Monoclinic WTiTa2O8 from first principles

WTiTa2O8 was derived from WTiV2O8 (Cm; itself made from VO2 by substitution) by replacing V by Ta.

How was it computed?
VASP relaxed the cell in r2SCAN, with PBE PAW potentials (O, Ti_sv, Ta_pv, W_sv), a 520 eV cutoff, Gaussian smearing of 0.1 eV. A copy was also relaxed with the machine-learned potential PET-OMat-S.

Computing times, on virtual CPUs of a shared Intel Xeon server
Method | k-points | One run
r2SCAN (VASP) | 9×9×5 | not given
r2SCAN (GPAW) | 9×9×5 | 24 min on 8 CPUs
TM (VASP) | 9×9×5 | not given
HSE06 (VASP) | 5×5×3 | not given
PET-OMat-S | n/a | under 1 s on 1 CPU
One run is the wall time to compute the 12-atom cell from scratch, at fixed geometry with those k-points, plus any analysis of its bands, orbitals and charges, which differs between methods.

The density of states is a broadened average over interpolated bands, and can be 20% or more from the value at the Fermi level itself.

Where are the atoms?
data_WTiTa2O8
_symmetry_space_group_name_H-M 'Cm'
_symmetry_Int_Tables_number 8
_cell_length_a 12.587
_cell_length_b 3.926
_cell_length_c 6.653
_cell_angle_alpha 90
_cell_angle_beta 111.32
_cell_angle_gamma 90
loop_
_atom_site_label
_atom_site_fract_x
_atom_site_fract_y
_atom_site_fract_z
O1 0.6496 0 0.9886
O2 0.35 0 0.0125
O3 0.7643 0 0.6523
O4 0.228 0 0.3487
O5 0.5614 0 0.3265
O6 0.435 0 0.6672
O7 0.8877 0 0.3295
O8 0.1245 0 0.6671
Ti1 0.3021 0 0.7354
Ta1 0.706 0 0.2806
Ta2 0.5918 0 0.6573
W1 0.3996 0 0.3343

What does the calculation predict?
Formation energy (eV/atom): r2SCAN gives −2.760
Volume per atom (Å³): r2SCAN gives 12.76, PET-OMat-S gives 13.61
Bulk modulus (GPa): PET-OMat-S gives 158
Density of states within 0.4 eV of E_F (states/eV per atom): r2SCAN gives 0.19

It has no band gap in r2SCAN, and the states at the Fermi level are mainly W d, Ta d and Ti d.

What is known of its stability?
At 0 K, PET-OMat-S finds no imaginary vibration at the zone centre.